Relaxed structures: Ni3Al4

Shear strain was applied to Ni3Al4 between [001] and [010]. The strain is the decrease of the right angle between them, in hundredths of a radian. Only the atoms relaxed in the strained cells.

Ni3Al4 (C2/m), +0.75% shear strain between [001] and [010], relaxed in PBEsol (VASP):
{"group": "P-1", "cell": {"a": 3.843, "b": 4.77, "c": 5.937, "alpha": 106.8, "beta": 108.75, "gamma": 90.43}, "sites": [["Al", "2i", 0.1684, 0.7935, 0.3342], ["Al", "2i", 0.4183, 0.7074, 0.8388], ["Ni", "1a", 0, 0, 0], ["Ni", "2i", 0.2165, 0.3275, 0.4339]]}

Ni3Al4 (C2/m), +1.5% shear strain between [001] and [010], relaxed in PBEsol (VASP):
{"group": "P-1", "cell": {"a": 3.843, "b": 4.77, "c": 5.933, "alpha": 106.66, "beta": 108.63, "gamma": 90.86}, "sites": [["Al", "2i", 0.1696, 0.7933, 0.3341], ["Al", "2i", 0.4172, 0.7075, 0.8388], ["Ni", "1a", 0, 0, 0], ["Ni", "2i", 0.216, 0.3274, 0.4339]]}

Ni3Al4 (C2/m), +2.25% shear strain between [001] and [010], relaxed in PBEsol (VASP):
{"group": "P-1", "cell": {"a": 3.843, "b": 4.77, "c": 5.929, "alpha": 106.53, "beta": 108.52, "gamma": 91.29}, "sites": [["Al", "2i", 0.1709, 0.7931, 0.3339], ["Al", "2i", 0.4161, 0.7075, 0.8388], ["Ni", "1a", 0, 0, 0], ["Ni", "2i", 0.2156, 0.3273, 0.434]]}
